Trigonal Sr2SBr2 from first principles

This crystal was derived from Sr2SeBr2 (R-3m) by replacing Se by S.

Method
Structure relaxed by HSE06+D3 in the program VASP. Also run on that structure: RPA@r2SCAN (VASP). Relaxed separately: r2SCAN+D3(BJ) (our DFT code).

Computing times, on virtual CPUs of a shared AMD EPYC server
Method | k-points | One run
HSE06+D3 (VASP) | 4×4×4 | not given
r2SCAN+D3(BJ) (our DFT code) | 6×6×6 | 22 s on 1 CPU
r2SCAN+rVV10 (VASP) | 6×6×6 | not given
B1WC (VASP) | 4×4×4 | not given
RPA@r2SCAN (VASP) | n/a | not given
HSE06+BSE (VASP) | 6×6×6 | not given
One run is the wall time to compute the 5-atom cell from scratch, at fixed geometry with those k-points, plus any analysis of its bands, orbitals and charges, which differs between methods. Semilocal runs correct the energies, forces and stresses of HSE06+D3 (VASP) for a coarse k-mesh, and a single run's time leaves them out. The time of a method with +BSE in its name includes its semilocal bands and screening, but not the run whose gap it borrows. The RPA's time for a cell covers about twenty starts of its program, on the primitive cell and several k-meshes, which count as one run.

The formation energy's elemental references include the Br2 molecule and the S8 molecule. The RPA's numerical error is about 5 meV per atom in a crystal with a clear gap and 15 in one without, or at times three times that, so it doesn't resolve smaller differences. HSE06+D3 (VASP): In tests on layered crystals, this functional mostly had a layer's own lattice within 1%, but put the layers 2 to 3% too far apart. The HSE06+D3 k-mesh is coarse, which can put its gap about 0.05 eV off.

Structure
The crystal is trigonal (R-3m). Its primitive cell in fractional coordinates:
a, b, c = 4.391, 4.391, 10.242 Å; α, β, γ = 102.38°, 102.38°, 60°
S 0 0 0
Br 0.2211 0.2211 0.6634
Br 0.7789 0.7789 0.3366
Sr 0.3905 0.3905 0.1715
Sr 0.6095 0.6095 0.8285

Stability
At 0 K, HSE06+D3 finds no imaginary vibration at the zone centre.

Properties
Property | Method and value
Band gap (eV) | HSE06+D3 gives 4.69, r2SCAN+D3(BJ) gives 4.03
Formation energy (eV/atom) | r2SCAN+D3(BJ) gives −2.560, RPA@r2SCAN gives −2.511
Volume per atom (Å³) | HSE06+D3 gives 33.14, r2SCAN+D3(BJ) gives 32.55
Harmonic-mean electron mass (m_e) | r2SCAN+D3(BJ) gives 0.748
Harmonic-mean hole mass (m_e) | r2SCAN+D3(BJ) gives 1.00

In HSE06+D3 the gap is indirect; the valence edge is mainly Br p and S p; the conduction edge is mainly Sr d. The machine-learned potential PET-OMAD-S+D3(BJ) disagrees on the volume per atom, giving 30.09 Å³. Excitons were added by the Bethe-Salpeter equation (HSE06+BSE, in VASP), on PBEsol bands moved rigidly to the gap of HSE06+D3. In tests, such excitons' binding energies lay up to 35% above those of published calculations. The ions are held still. In a polar crystal their screening weakens the real binding, at times severalfold if it is well under 1 eV. The equation's k-mesh and limited bands can put its refractive index 5% off, or 10% near the absorption edge. HSE06's gap is often 1 to 3 eV too narrow in a wide-gap crystal, and about 1 eV in a thin film, which puts the excitons too low by as much, and an index up to 15% too high. In HSE06+BSE, the lowest direct exciton's binding energy is 0.87 eV, the lowest bright exciton's energy is 4.22 eV and the mean refractive index at 589 nm is 2.06. The binding energy counts from the smallest direct gap, and that exciton is dark or weak. The cohesive energies that follow leave out zero-point motion and spin-orbit coupling. Auxiliary-field quantum Monte Carlo (AFQMC, in our DFT code with VASP) gives a cohesive energy of 4.26 ± 0.09 eV/atom at the HSE06+D3 geometry, while PBEsol gives 4.17, r2SCAN gives 4.24, Hartree-Fock gives 3.23 and the RPA on Hartree-Fock's orbitals gives 4.09.